Relaxed structures: GaIn3N4

One point defect at a time was put into GaIn3N4: In vacancy; Ga vacancy; In interstitial. The perfect cell has 32 atoms. Its lattice was held, and the atoms relaxed.

A neutral In vacancy in GaIn3N4 (P-43m), 32-atom cell, spin-polarized, relaxed in PBE:
{"group": "I-42m", "cell": {"a": 9.844, "c": 9.844}, "sites": [["Ga", "8i", 0.246, 0.246, 0.5028], ["In", "2b", 0, 0, 0.5], ["In", "4c", 0, 0.5, 0], ["In", "16j", 0.0029, 0.2486, 0.2452], ["N", "8i", 0.1307, 0.1307, 0.3807], ["N", "8i", 0.1463, 0.1463, 0.8759], ["N", "16j", 0.1297, 0.3649, 0.618]]}

A neutral Ga vacancy in GaIn3N4 (P-43m), 32-atom cell, spin-polarized, relaxed in PBE:
{"group": "I-43m", "cell": {"a": 9.844}, "sites": [["Ga", "6b", 0, 0, 0.5], ["In", "24g", 0.0041, 0.2528, 0.2528], ["N", "8c", 0.1422, 0.1422, 0.8578], ["N", "24g", 0.116, 0.116, 0.3835]]}

A neutral In interstitial in GaIn3N4 (P-43m), 32-atom cell, relaxed in PBE:
33
Lattice="4.9221 4.9221 4.9221 -4.9221 4.9221 -4.9221 -4.9221 -4.9221 4.9221" pbc="T T T"
N -3.842 5.923 -3.69
In -2.478 4.805 -2.418
N -6.632 2.001 -1.71
N -3.833 3.526 -1.069
N -1.193 5.989 -1.148
Ga -5.241 2.155 -0.319
Ga -0.078 4.876 0.015
In -2.456 7.262 0.015
In -2.309 2.351 0.114
Ga -4.862 4.887 0.06
In -4.677 -0.179 0.246
N -5.991 3.526 1.089
N -3.761 5.981 1.161
N -1.125 3.76 1.25
N -3.371 1.154 1.551
In 0.109 7.43 2.027
In -0.057 2.348 2.52
In -2.407 4.977 2.515
In -2.289 -0.31 2.633
In -4.808 2.351 2.613
N 1.27 3.562 3.672
N -3.962 -1.141 3.763
N -1.077 1.003 3.845
N -3.672 3.76 3.797
Ga -4.908 4.876 4.845
In -2.402 2.348 4.865
In -2.895 -2.415 5.031
N 3.763 3.781 5.883
N -3.69 1.001 6.002
N -1.25 3.562 6.192
In -2.418 -0.117 7.366
In 0.015 2.34 7.388
N -1.148 1.067 8.651
